Relaxed structures: Nb2CN

Films of Nb2CN with (11-20) faces were cut to different thicknesses. Each has the bulk's composition, and bare surfaces. The in-plane lattice was held at the bulk's, and all atoms relaxed.

The (11-20) surface of Nb2CN (P3m1), 8.1 Å film, relaxed in PBEsol (Quantum ESPRESSO):
20
Lattice="5.7805 0 0 0 5.6546 0 0 0 19.5181" pbc="T T F"
N 3.645 0.884 6.4
C 0.695 4.757 6.454
Nb 5.604 0.876 6.66
Nb 2.706 4.859 6.781
Nb 2.876 1.75 8.105
C 0.857 1.971 8.055
N 3.668 3.675 8.109
Nb 5.688 3.809 8.105
N 3.701 0.931 9.759
Nb 5.753 0.989 9.759
C 0.754 4.738 9.759
Nb 2.767 4.725 9.759
Nb 2.876 1.75 11.413
N 3.668 3.675 11.409
Nb 5.688 3.809 11.413
C 0.857 1.971 11.463
Nb 2.706 4.859 12.737
Nb 5.604 0.876 12.858
N 3.645 0.884 13.118
C 0.695 4.757 13.064
